Relaxed structures from a DFT study of Cl on As's site in AlAs (F-43m)

They can include metastable forms and reference structures, such as a clean host or a free molecule. Learned potentials proposed many of the starting structures, and made any amorphous part.

A periodic cell (Al27As26Cl, charge +2), relaxed in r2SCAN:
54
Lattice="-8.5181 0 8.5181 0 8.5181 8.5181 -8.5181 8.5181 0" pbc="T T T"
Al -2.857 5.672 2.865
Al -0.198 3.028 3.035
Al -5.575 8.383 2.956
As -4.275 4.242 4.26
As -7.133 7.087 4.266
As -9.956 9.903 4.276
Al -2.849 2.848 5.688
Al -5.67 5.672 5.679
Al -0.026 5.67 5.696
Al -8.515 8.515 5.713
Al -2.849 8.481 5.687
Al -5.688 11.333 5.717
As -7.144 4.262 7.088
As -9.951 7.095 7.099
As -4.273 7.09 7.112
As -12.777 9.902 7.096
As -7.104 9.927 7.116
As -9.94 12.76 7.115
Al -5.514 3.009 8.348
Al -0.119 8.383 8.41
Al -8.524 5.703 8.527
Al -2.841 5.672 8.51
Al -11.34 8.514 8.534
Al -5.69 8.507 8.53
Al -8.523 11.338 8.532
Al -2.879 11.334 8.524
Al -5.694 14.155 8.532
As -9.966 4.264 9.906
As -12.785 7.084 9.916
As -7.109 7.097 9.944
Cl -15.608 9.813 9.939
As -9.94 9.927 9.948
As -4.276 9.929 9.942
As -7.107 12.758 9.946
As -12.772 12.777 9.98
As -9.945 15.604 9.972
Al -5.693 5.702 11.358
Al -8.526 8.507 11.363
Al -2.874 8.515 11.353
Al -11.338 11.335 11.364
Al -5.693 11.339 11.361
Al -8.52 14.157 11.359
As -9.941 7.089 12.781
As -12.787 9.948 12.784
As -7.111 9.928 12.776
As -15.588 12.78 12.803
As -9.951 12.774 12.785
As -12.782 15.612 12.785
Al -5.697 8.513 14.175
Al -8.528 11.337 14.172
Al -11.367 14.19 14.202
As -9.946 9.949 15.622
As -12.783 12.773 15.619
As -15.597 15.602 15.622

A periodic cell (Al27As26Cl), relaxed in r2SCAN with forces of up to 0.13 eV/Å left:
54
Lattice="-8.5181 0 8.5181 0 8.5181 8.5181 -8.5181 8.5181 0" pbc="T T T"
Al -5.678 2.826 2.854
Al -2.807 5.625 2.861
Al -11.284 8.597 2.852
Al -5.556 8.189 2.981
As -9.761 10.09 4.085
As -4.258 4.238 4.275
As -7.131 6.994 4.341
Al -0.023 5.63 5.644
Al -8.533 8.595 5.611
Al -8.519 2.841 5.708
Al -5.672 5.62 5.731
Al -11.364 5.729 5.684
Al -2.855 8.507 5.68
Al -11.362 11.311 5.687
Al -5.678 0.082 5.762
As -7.173 4.323 7.115
As -4.27 7.096 7.104
As -9.998 7.242 7.056
As -7.099 9.953 7.09
As -9.951 12.76 7.097
As -12.968 10.09 7.289
Al -8.669 16.699 8.383
Al -11.341 2.844 8.533
Al -2.891 5.625 8.508
Al -8.587 5.806 8.464
Al -5.684 8.535 8.52
Al -11.443 8.6 8.517
Al -8.531 11.348 8.519
Al -5.671 14.125 8.513
Al -6.1 3.088 8.94
As -9.932 4.323 9.883
As -12.718 7.002 9.915
As -7.107 7.137 9.941
As -4.25 9.949 9.937
As -7.105 12.751 9.947
Cl -15.662 8.972 9.979
As -9.962 9.953 9.952
As -12.8 12.85 10.006
As -10.016 15.509 9.972
Al -8.106 3.078 10.951
Al -5.626 5.815 11.424
Al -8.531 8.533 11.365
Al -11.394 11.366 11.351
Al -8.539 14.124 11.382
As -12.833 9.909 12.738
As -9.948 7.099 12.782
As -7.115 9.949 12.797
As -9.984 12.75 12.819
As -15.561 12.851 12.771
As -12.732 15.764 12.835
Al -14.216 11.368 14.18
As -12.747 12.755 15.587
As -15.591 15.519 15.556
As -9.91 9.902 15.661

A periodic cell (Al27As26Cl, charge -2), relaxed in r2SCAN:
54
Lattice="-8.5181 0 8.5181 0 8.5181 8.5181 -8.5181 8.5181 0" pbc="T T T"
Cl -7.956 9.779 2.407
Al -2.871 5.671 2.85
Al -8.472 5.807 2.801
Al -11.296 8.515 2.804
Al -0.358 3.05 3.213
As -6.958 7.221 4.139
As -4.315 4.287 4.29
As -10.169 9.959 4.497
Al -8.476 8.499 5.615
Al -8.482 2.894 5.686
Al -5.785 5.684 5.706
Al -0.025 5.688 5.712
Al -2.874 8.523 5.688
Al -3.012 2.892 5.846
As -9.848 7.028 7.06
As -4.269 7.074 7.101
As -12.794 9.814 7.106
As -7.101 9.941 7.09
As -6.982 4.089 7.212
As -9.978 12.812 7.153
Al -8.132 0.368 8.343
Al -8.435 5.579 8.475
Al -11.296 8.432 8.457
Al -5.675 8.502 8.507
Al -8.523 11.362 8.519
Al -11.378 14.227 8.625
Al -14.463 10.451 8.772
As -12.887 12.631 9.824
As -9.8 15.77 9.812
As -9.961 4.268 9.939
As -12.722 7.042 9.891
As -7.095 7.067 9.926
As -9.947 9.92 9.916
As -4.257 9.938 9.934
As -7.088 12.802 9.918
Al -14.023 8.887 10.948
Al -8.513 8.507 11.341
Al -11.369 11.419 11.315
Al -14.156 14.112 11.276
Al -5.687 11.361 11.354
As -9.86 12.803 12.696
As -12.736 15.553 12.684
As -9.953 7.102 12.777
As -7.087 9.918 12.773
As -12.727 9.969 12.764
As -15.622 12.814 12.811
Al -11.296 14.171 14.134
Al -14.141 16.955 14.123
Al -14.178 11.336 14.18
As -9.942 9.958 15.549
As -12.739 12.771 15.574
As -15.579 15.575 15.556
Al -11.345 11.328 17.008
Al -14.161 14.18 16.989

A periodic cell (Al27As26Cl, charge -4), relaxed in r2SCAN with forces of up to 0.13 eV/Å left:
54
Lattice="-8.5181 0 8.5181 0 8.5181 8.5181 -8.5181 8.5181 0" pbc="T T T"
Cl -8.065 10.024 2.352
Al -5.672 2.856 2.847
Al -8.479 5.79 2.799
Al -11.292 8.516 2.817
Al -2.687 5.539 2.962
Al -0.647 3.391 3.485
As -6.989 7.252 4.118
As -4.321 4.278 4.316
As -10.188 9.912 4.499
Al -0.133 5.527 5.519
Al -8.498 8.518 5.608
Al -8.464 2.872 5.7
Al -5.787 5.697 5.671
Al -3.009 2.857 5.843
As -9.84 7.042 7.063
As -4.25 7.081 7.082
As -12.808 9.769 7.13
As -7.087 9.961 7.068
As -6.953 4.09 7.186
As -10.002 12.795 7.154
Al -8.12 0.325 8.417
Al -8.415 5.575 8.43
Al -11.304 2.849 8.474
Al -14.16 5.714 8.476
Al -11.33 8.384 8.503
Al -5.656 8.511 8.492
Al -8.53 11.374 8.506
Al -11.354 14.213 8.621
Al -14.503 10.389 8.802
As -9.902 4.286 9.833
As -12.856 12.61 9.803
As -9.802 15.768 9.826
As -7.063 7.064 9.91
As -9.934 9.91 9.896
As -4.234 9.959 9.924
As -7.08 12.801 9.913
As -12.675 6.971 9.999
Al -14.102 8.836 10.953
Al -8.486 8.527 11.328
Al -11.366 11.394 11.31
Al -14.094 14.098 11.262
As -12.742 9.947 12.747
As -15.515 12.806 12.73
As -9.861 12.786 12.711
As -12.731 15.561 12.688
As -9.926 7.197 12.765
As -7.058 9.91 12.775
Al -14.153 11.37 14.141
Al -11.3 14.173 14.148
Al -11.363 8.559 14.195
Al -14.179 16.903 14.172
As -15.684 15.493 15.513
As -9.913 9.943 15.579
As -12.751 12.779 15.589

A periodic cell (Al27As26Cl, charge -4, net moment 2 μB), relaxed in r2SCAN with forces of up to 0.11 eV/Å left:
54
Lattice="-8.5181 0 8.5181 0 8.5181 8.5181 -8.5181 8.5181 0" pbc="T T T"
Cl -8.042 10.088 2.352
Al -5.669 2.852 2.842
Al -8.484 5.768 2.807
Al -11.297 8.505 2.821
Al -2.797 5.635 2.872
Al -0.552 3.259 3.392
As -7.01 7.244 4.116
As -4.311 4.296 4.296
As -10.195 9.906 4.509
Al -0.044 5.625 5.62
Al -8.499 8.502 5.614
Al -8.47 2.844 5.724
Al -5.801 5.724 5.683
Al -3.01 2.874 5.84
As -9.846 7.029 7.06
As -4.25 7.104 7.081
As -12.821 9.813 7.137
As -7.095 9.951 7.071
As -9.982 12.811 7.139
As -6.969 4.109 7.196
Al -8.429 5.585 8.461
Al -11.309 8.417 8.466
Al -5.663 8.514 8.497
Al -16.513 8.783 8.516
Al -8.528 11.37 8.501
Al -11.356 14.246 8.627
Al -14.511 10.512 8.818
As -12.851 12.647 9.818
As -9.949 4.299 9.88
As -12.688 7.013 9.912
As -7.077 7.077 9.921
As -9.932 9.913 9.901
As -4.239 9.947 9.932
As -7.074 12.793 9.905
As -9.8 15.765 9.855
Al -14.207 8.787 10.827
Al -8.504 8.514 11.342
Al -11.39 11.373 11.319
Al -14.125 14.11 11.274
As -12.799 9.89 12.684
As -9.867 12.759 12.722
As -12.728 15.544 12.692
As -9.945 7.143 12.776
As -7.061 9.91 12.77
As -15.557 12.82 12.777
Al -14.157 11.324 14.125
Al -14.145 16.93 14.148
Al -11.368 8.589 14.199
Al -11.302 14.15 14.151
As -15.6 15.524 15.517
As -9.85 9.882 15.638
As -12.736 12.726 15.576
Al -11.289 11.319 16.998
Al -14.141 14.192 16.975

A periodic cell (Al27As26Cl, charge -3, net moment 1 μB), relaxed in r2SCAN with forces of up to 0.24 eV/Å left:
54
Lattice="-8.5181 0 8.5181 0 8.5181 8.5181 -8.5181 8.5181 0" pbc="T T T"
Cl -8.033 9.852 2.395
Al -5.681 2.852 2.844
Al -2.865 5.685 2.846
Al -8.481 5.79 2.803
Al -11.297 8.519 2.813
Al -0.409 3.101 3.252
As -6.982 7.236 4.125
As -4.31 4.301 4.294
As -10.196 9.972 4.526
Al -8.48 8.506 5.611
Al -8.478 2.867 5.722
Al -5.805 5.717 5.695
Al -0.015 5.691 5.701
Al -3.048 2.893 5.881
As -9.844 7.02 7.052
As -4.258 7.09 7.091
As -12.833 9.812 7.146
As -7.101 9.941 7.092
As -9.98 12.821 7.142
As -6.971 4.104 7.217
Al -11.292 8.432 8.45
Al -8.432 5.58 8.482
Al -5.669 8.501 8.505
Al -16.551 8.816 8.464
Al -8.528 11.369 8.511
Al -11.366 14.247 8.639
Al -14.511 10.509 8.826
As -12.882 12.644 9.817
As -9.805 15.772 9.836
As -9.975 4.277 9.937
As -12.697 7.034 9.872
As -7.098 7.079 9.931
As -9.942 9.92 9.911
As -4.258 9.941 9.938
As -7.082 12.798 9.913
Al -14.144 8.81 10.861
Al -8.519 8.513 11.35
Al -11.394 11.394 11.318
Al -14.163 14.109 11.273
As -12.784 9.912 12.708
As -9.864 12.772 12.71
As -12.732 15.542 12.686
As -9.957 7.111 12.786
As -7.079 9.917 12.774
As -15.618 12.806 12.815
Al -11.3 14.151 14.139
Al -14.137 16.951 14.128
Al -11.387 8.566 14.211
Al -14.17 11.308 14.158
As -15.563 15.558 15.538
As -9.88 9.903 15.618
As -12.737 12.739 15.572
Al -11.323 11.306 17.006
Al -14.148 14.179 16.982

A periodic cell (Al27As26Cl, charge -1, net moment 1 μB), relaxed in r2SCAN:
54
Lattice="-8.5181 0 8.5181 0 8.5181 8.5181 -8.5181 8.5181 0" pbc="T T T"
Al -5.667 2.832 2.866
Al -2.814 5.619 2.869
Al -11.27 8.61 2.868
Al -5.534 8.15 3.001
As -9.725 10.123 4.048
As -4.245 4.237 4.29
As -7.144 6.994 4.351
Al -0.032 5.624 5.648
Al -8.549 8.607 5.593
Al -8.519 2.845 5.721
Al -5.667 5.617 5.723
Al -11.366 5.73 5.686
Al -2.855 8.504 5.68
Al -11.365 11.246 5.682
Al -14.181 8.612 5.779
As -7.168 4.326 7.127
As -4.273 7.1 7.105
As -10 7.251 7.052
As -7.104 9.958 7.083
As -9.971 12.754 7.08
As -13.001 10.125 7.323
Al -8.678 16.671 8.373
Al -11.329 2.846 8.536
Al -2.889 5.62 8.502
Al -8.587 5.807 8.465
Al -5.683 8.542 8.518
Al -11.459 8.609 8.501
Al -8.543 11.354 8.508
Al -5.667 14.126 8.508
Al -6.125 3.074 8.969
As -9.923 4.328 9.887
As -12.704 6.997 9.906
As -7.109 7.152 9.943
As -9.97 9.958 9.947
As -4.245 9.954 9.941
As -7.105 12.75 9.946
Cl -15.639 8.938 9.958
As -12.811 12.854 10.005
As -10.027 15.51 9.98
Al -8.079 3.075 10.925
Al -5.627 5.818 11.425
Al -8.535 8.543 11.368
Al -11.405 11.367 11.352
Al -8.544 14.125 11.385
As -12.834 9.905 12.738
As -9.947 7.101 12.779
As -7.112 9.954 12.806
As -9.984 12.748 12.819
As -15.565 12.855 12.764
As -12.729 15.774 12.84
Al -14.217 11.368 14.168
As -15.586 15.515 15.543
As -12.749 12.749 15.589
As -9.907 9.898 15.664

A periodic cell (Al27As26Cl, charge +1, net moment 1 μB), relaxed in r2SCAN with forces of up to 0.11 eV/Å left:
54
Lattice="-8.5181 0 8.5181 0 8.5181 8.5181 -8.5181 8.5181 0" pbc="T T T"
Al -2.857 0.008 2.847
Al -2.852 5.671 2.856
Al -5.593 8.373 2.935
Al -0.152 2.99 2.987
As -4.27 4.252 4.264
As -7.131 7.082 4.272
As -9.952 9.934 4.273
Al -2.848 2.844 5.69
Al -5.677 5.671 5.683
Al -8.527 8.525 5.695
Al -2.848 8.491 5.688
Al -5.696 11.344 5.697
Al -8.536 14.19 5.693
As -7.135 4.275 7.088
As -9.953 7.105 7.096
As -4.27 7.091 7.11
As -12.783 9.929 7.101
As -7.107 9.931 7.11
As -9.943 12.771 7.112
Al -5.547 2.985 8.385
Al -0.096 8.375 8.434
Al -8.532 5.698 8.521
Al -11.357 8.522 8.524
Al -5.688 8.511 8.527
Al -8.528 11.345 8.527
Al -2.86 11.345 8.529
Al -11.36 14.192 8.52
Al -5.688 14.157 8.524
As -9.967 4.278 9.917
As -12.78 7.078 9.918
As -7.109 7.099 9.943
Cl -15.603 9.663 9.929
As -9.945 9.93 9.947
As -4.271 9.932 9.944
As -7.109 12.761 9.947
As -12.771 12.793 9.969
As -9.949 15.603 9.972
Al -5.689 5.697 11.366
Al -8.528 8.508 11.364
Al -11.357 11.343 11.359
Al -5.686 11.346 11.366
Al -8.528 14.159 11.368
As -9.945 7.09 12.784
As -12.795 9.939 12.778
As -7.11 9.931 12.779
As -15.603 12.794 12.804
As -9.957 12.764 12.791
As -12.782 15.623 12.787
Al -5.689 8.523 14.192
Al -8.523 11.344 14.19
Al -11.369 14.195 14.202
As -9.939 9.94 15.63
As -12.779 12.765 15.614
As -15.599 15.599 15.618

A periodic cell (Al27As26Cl, charge +2), relaxed in r2SCAN:
54
Lattice="-8.5181 0 8.5181 0 8.5181 8.5181 -8.5181 8.5181 0" pbc="T T T"
Al -2.854 5.674 2.873
Al -5.538 8.376 2.96
Al -0.263 3.104 3.112
As -4.27 4.245 4.269
As -7.113 7.091 4.265
As -9.958 9.903 4.294
Al -5.665 5.663 5.699
Al -8.496 8.516 5.715
Al -2.839 8.484 5.695
Al -5.681 11.33 5.722
Al -11.376 11.366 5.71
Al -8.539 14.195 5.711
As -7.128 4.243 7.109
As -9.936 7.092 7.095
As -4.267 7.094 7.118
As -12.774 9.894 7.103
As -7.094 9.928 7.124
As -9.938 12.763 7.125
Al -5.571 2.916 8.417
Al -0.105 8.381 8.39
Al -8.511 5.699 8.525
Al -11.326 8.51 8.53
Al -5.684 8.505 8.538
Al -8.515 11.341 8.537
Al -2.875 11.335 8.527
Al -5.683 14.149 8.535
Al -11.365 14.185 8.519
Cl -15.514 9.829 9.833
As -9.966 4.273 9.906
As -12.767 7.076 9.916
As -7.108 7.096 9.95
As -9.933 9.928 9.95
As -4.269 9.931 9.945
As -12.782 12.762 9.975
As -7.097 12.759 9.951
As -9.932 15.614 9.967
Al -5.684 5.699 11.356
Al -8.52 8.51 11.367
Al -2.865 8.518 11.352
Al -11.334 11.341 11.361
Al -5.684 11.339 11.368
Al -8.506 14.168 11.356
As -9.935 7.09 12.787
As -7.106 9.931 12.78
As -12.773 9.951 12.79
As -15.578 12.792 12.819
As -9.937 12.777 12.777
As -12.771 15.609 12.78
Al -5.684 8.511 14.172
Al -8.52 11.346 14.176
Al -11.353 14.19 14.195
As -9.939 9.956 15.625
As -12.772 12.775 15.615
As -15.579 15.595 15.619

A periodic cell (Al27As26Cl, charge +1, net moment 1 μB), relaxed in r2SCAN with forces of up to 0.14 eV/Å left:
54
Lattice="-8.5181 0 8.5181 0 8.5181 8.5181 -8.5181 8.5181 0" pbc="T T T"
Al -5.592 8.419 2.897
Al -0.147 2.985 2.954
As -4.273 4.272 4.231
As -7.124 7.112 4.238
As -9.96 9.951 4.252
Al -2.856 2.864 5.66
Al -5.675 5.692 5.652
Al -8.524 8.546 5.665
As -7.126 4.286 7.064
As -9.946 7.121 7.068
As -4.275 7.118 7.08
As -12.781 9.939 7.068
As -7.106 9.958 7.077
As -9.948 12.792 7.079
Al -5.551 2.974 8.366
Al -0.136 8.383 8.367
Al -8.527 5.711 8.493
Al -2.851 5.692 8.485
Al -11.35 8.539 8.493
Al -5.692 8.537 8.496
Al -8.529 11.37 8.494
Al -5.69 14.188 8.497
As -9.961 4.294 9.894
As -12.778 7.105 9.891
As -7.108 7.119 9.911
Cl -15.54 9.761 9.921
As -9.944 9.955 9.914
As -4.271 9.957 9.911
As -12.78 12.808 9.936
As -7.109 12.787 9.914
As -9.96 15.629 9.941
Al -11.37 5.692 11.345
Al -5.696 5.712 11.336
Al -8.527 8.532 11.329
Al -2.866 8.551 11.341
Al -11.353 11.371 11.327
Al -5.689 11.368 11.333
Al -8.522 14.193 11.331
As -9.945 7.116 12.749
As -12.789 9.97 12.749
As -7.113 9.954 12.747
As -15.612 12.809 12.77
As -9.95 12.797 12.754
As -12.787 15.639 12.755
Al -8.542 5.692 14.176
Al -11.373 8.513 14.168
Al -5.693 8.544 14.157
Al -14.211 11.373 14.185
Al -8.523 11.372 14.156
Al -11.366 14.219 14.17
As -9.955 9.974 15.586
As -12.782 12.797 15.585
As -15.604 15.622 15.584
Al -11.382 11.376 17.018

A periodic cell (Al27As26Cl, charge +1, net moment 1 μB), relaxed in r2SCAN with forces of up to 0.12 eV/Å left:
54
Lattice="-8.5181 0 8.5181 0 8.5181 8.5181 -8.5181 8.5181 0" pbc="T T T"
Al -0.088 2.91 2.925
Al -5.363 8.224 3.112
As -4.228 4.235 4.24
As -9.911 9.902 4.248
As -7.093 7.051 4.278
Al -5.631 5.638 5.679
Al -8.486 8.509 5.684
Al -11.319 11.346 5.662
Al -5.658 11.34 5.684
As -7.092 4.238 7.081
As -9.915 7.086 7.074
As -4.229 7.079 7.089
As -12.736 9.905 7.071
As -7.067 9.921 7.09
As -9.9 12.757 7.087
Al -5.522 2.93 8.379
Al -0.067 8.419 8.419
Al -8.489 5.675 8.497
Al -11.307 8.512 8.501
Al -5.649 8.496 8.505
Al -8.487 11.335 8.505
Al -11.321 14.178 8.493
Al -5.66 14.166 8.507
Cl -15.743 9.906 9.832
As -9.907 4.24 9.895
As -12.718 7.059 9.894
As -7.069 7.081 9.918
As -9.902 9.921 9.925
As -4.233 9.922 9.916
As -12.735 12.766 9.94
As -7.067 12.755 9.923
As -9.907 15.602 9.943
Al -8.483 8.497 11.338
Al -11.306 11.34 11.334
Al -5.646 11.333 11.34
Al -14.171 14.188 11.338
Al -8.482 14.161 11.333
Al -11.345 17.023 11.338
Al -11.312 5.644 11.355
As -9.901 7.083 12.758
As -7.072 9.923 12.753
As -12.706 9.958 12.803
As -15.573 12.757 12.763
As -9.91 12.771 12.756
As -12.75 15.6 12.758
Al -11.307 8.478 14.202
Al -8.487 11.342 14.158
Al -17.015 14.18 14.184
Al -11.332 14.184 14.175
Al -14.168 17.026 14.161
As -9.907 9.952 15.599
As -12.755 12.773 15.597
As -15.569 15.611 15.604
Al -11.35 11.343 17.017

A periodic cell (Al27As26Cl), relaxed in r2SCAN with forces of up to 0.12 eV/Å left:
54
Lattice="-8.5181 0 8.5181 0 8.5181 8.5181 -8.5181 8.5181 0" pbc="T T T"
Al -2.822 5.663 2.866
Al -5.516 8.341 3.172
Al -8.653 11.464 3.197
As -4.239 4.237 4.275
As -7.098 6.982 4.362
As -10.001 9.874 4.38
Al -5.642 5.608 5.749
Al -8.496 8.473 5.75
Al -11.375 11.349 5.745
Al -5.64 11.333 5.744
Al -8.509 14.204 5.739
Al -2.777 8.472 5.751
As -12.77 9.857 7.038
As -7.146 4.231 7.051
As -9.942 7.041 7.129
As -4.218 7.053 7.145
As -7.069 9.913 7.139
As -9.931 12.771 7.142
Al -8.056 0.397 8.312
Al -6.076 2.395 8.269
Al -11.316 2.813 8.528
Al -8.489 5.633 8.532
Al -11.359 8.502 8.511
Al -5.637 8.483 8.544
Al -8.504 11.338 8.537
Al -5.669 14.184 8.515
Al -11.329 14.167 8.608
As -12.945 12.558 9.777
As -9.736 15.768 9.802
As -7.074 7.06 9.941
As -9.939 9.91 9.932
As -4.211 9.919 9.947
As -7.074 12.769 9.939
As -9.883 4.204 9.994
As -12.8 7.116 9.968
Cl -15.708 9.819 10.941
Al -8.496 8.496 11.344
Al -11.419 11.35 11.274
Al -14.156 14.081 11.274
Al -8.523 14.233 11.287
Al -11.261 16.982 11.293
Al -5.652 11.335 11.35
As -9.966 12.782 12.662
As -12.723 15.537 12.655
As -9.908 7.084 12.791
As -7.078 9.919 12.758
As -12.68 9.938 12.867
As -15.556 12.817 12.872
Al -8.56 11.381 14.102
Al -14.119 16.951 14.084
Al -11.334 14.171 14.153
As -9.908 9.969 15.588
As -12.725 12.782 15.642
As -15.534 15.601 15.56

A periodic cell (Al27As26Cl, charge -1, net moment 1 μB), relaxed in r2SCAN with forces of up to 0.15 eV/Å left:
54
Lattice="-8.5181 0 8.5181 0 8.5181 8.5181 -8.5181 8.5181 0" pbc="T T T"
Al -2.849 5.681 2.838
Al -5.53 8.37 3.133
Al -8.667 11.499 3.176
As -4.257 4.262 4.26
As -7.095 6.999 4.366
As -10.017 9.914 4.384
Al -2.881 2.866 5.742
Al -8.515 8.486 5.731
Al -2.809 8.495 5.727
Al -5.656 11.358 5.741
Al -8.524 14.227 5.723
Al -5.655 5.615 5.755
As -12.788 9.872 7.002
As -7.134 4.206 7.066
As -9.955 7.053 7.118
As -4.228 7.07 7.12
As -7.088 9.927 7.127
As -9.954 12.811 7.135
Al -8.016 0.452 8.301
Al -6.052 2.364 8.335
Al -11.322 2.813 8.512
Al -8.492 5.634 8.506
Al -11.385 8.528 8.484
Al -5.648 8.491 8.527
Al -8.527 11.362 8.517
Al -11.343 14.221 8.644
As -12.967 12.567 9.748
As -9.719 15.807 9.784
As -12.811 7.136 9.943
As -7.097 7.076 9.926
As -9.958 9.925 9.912
As -4.233 9.935 9.938
As -7.089 12.786 9.923
As -9.899 4.221 9.971
Cl -15.839 9.761 10.95
Al -14.161 14.098 11.248
Al -8.519 8.513 11.331
Al -11.445 11.367 11.26
Al -5.67 11.356 11.342
Al -8.529 14.265 11.286
Al -11.258 17.007 11.277
As -9.98 12.799 12.65
As -12.722 15.548 12.629
As -7.095 9.93 12.738
As -9.935 7.099 12.772
As -12.714 9.968 12.854
As -15.564 12.834 12.859
Al -5.609 8.449 14.056
Al -8.56 11.397 14.097
Al -11.348 14.183 14.142
As -15.538 15.624 15.543
As -9.91 9.974 15.567
As -12.732 12.794 15.64
Al -14.199 14.203 17.017

A periodic cell (Al27As26Cl, charge -1, net moment 1 μB), relaxed in r2SCAN:
54
Lattice="-8.5181 0 8.5181 0 8.5181 8.5181 -8.5181 8.5181 0" pbc="T T T"
Cl -7.631 9.871 2.412
Al -2.848 5.661 2.847
Al -8.508 5.776 2.775
Al -11.286 8.506 2.78
Al -0.279 3.034 3.217
As -7.023 7.12 4.23
As -4.288 4.269 4.27
As -10.106 9.935 4.44
Al -5.711 5.66 5.715
Al -0.03 5.717 5.738
Al -8.495 8.501 5.662
Al -2.849 8.516 5.706
Al -5.677 11.344 5.694
Al -2.953 2.875 5.792
As -7.062 4.166 7.127
As -9.896 7.041 7.074
As -4.257 7.079 7.117
As -12.789 9.836 7.061
As -7.104 9.932 7.108
As -9.969 12.8 7.149
Al -8.081 0.402 8.333
Al -8.473 5.616 8.497
Al -11.332 8.47 8.473
Al -5.675 8.503 8.521
Al -14.56 10.738 8.461
Al -8.531 11.353 8.526
Al -11.372 14.207 8.615
As -12.946 12.594 9.789
As -9.776 15.785 9.797
As -12.744 7.05 9.9
As -7.104 7.076 9.931
As -9.962 9.92 9.922
As -4.253 9.936 9.936
As -7.097 12.789 9.924
As -9.932 4.241 9.951
Al -8.523 8.511 11.344
Al -14.057 8.558 11.31
Al -11.415 11.391 11.285
Al -5.687 11.354 11.35
Al -14.18 14.104 11.271
As -9.926 12.805 12.667
As -12.733 15.548 12.651
As -9.953 7.103 12.779
As -7.097 9.925 12.766
As -12.741 9.963 12.796
As -15.612 12.849 12.86
Al -8.534 11.409 14.147
Al -11.328 14.178 14.135
Al -14.135 16.956 14.088
As -9.927 9.966 15.57
As -12.742 12.773 15.593
As -15.558 15.608 15.567
Al -11.344 11.332 17.021
Al -14.185 14.171 16.999

A periodic cell (Al27As26Cl, charge +1, net moment 1 μB), relaxed in r2SCAN with forces of up to 0.20 eV/Å left:
54
Lattice="-8.5181 0 8.5181 0 8.5181 8.5181 -8.5181 8.5181 0" pbc="T T T"
Al -2.845 5.663 2.856
Al -0.119 2.917 2.963
Al -5.586 8.391 2.965
As -4.266 4.247 4.263
As -7.129 7.084 4.275
As -9.946 9.905 4.268
Al -5.672 5.67 5.68
Al -0.018 5.662 5.68
Al -8.525 8.511 5.708
Al -2.851 8.491 5.683
Al -5.692 11.345 5.705
Al -11.351 11.354 5.676
As -7.119 4.272 7.083
As -9.954 7.094 7.108
As -4.266 7.089 7.108
As -12.767 9.93 7.082
As -7.105 9.928 7.115
As -9.94 12.768 7.107
Al -5.541 2.965 8.382
Al -0.145 8.373 8.4
Al -8.522 5.683 8.519
Al -11.357 8.526 8.521
Al -5.686 8.504 8.526
Al -8.529 11.343 8.527
Al -2.866 11.347 8.528
Al -11.357 14.189 8.516
Al -5.696 14.173 8.534
As -9.946 4.252 9.923
As -12.782 7.094 9.926
As -7.108 7.092 9.942
As -9.947 9.931 9.948
As -4.274 9.93 9.942
As -7.108 12.761 9.945
As -12.768 12.791 9.954
As -9.949 15.604 9.968
Cl -15.69 9.797 10.074
Al -5.685 5.686 11.357
Al -8.524 8.509 11.36
Al -2.867 8.514 11.362
Al -5.687 11.345 11.366
Al -11.352 11.357 11.353
Al -8.521 14.167 11.362
As -9.943 7.093 12.78
As -7.113 9.934 12.779
As -12.78 9.955 12.784
As -15.603 12.771 12.785
As -9.953 12.778 12.786
As -12.791 15.615 12.789
Al -5.689 8.528 14.189
Al -8.519 11.359 14.185
Al -11.371 14.195 14.205
As -9.953 9.957 15.609
As -12.789 12.777 15.625
As -15.608 15.607 15.615
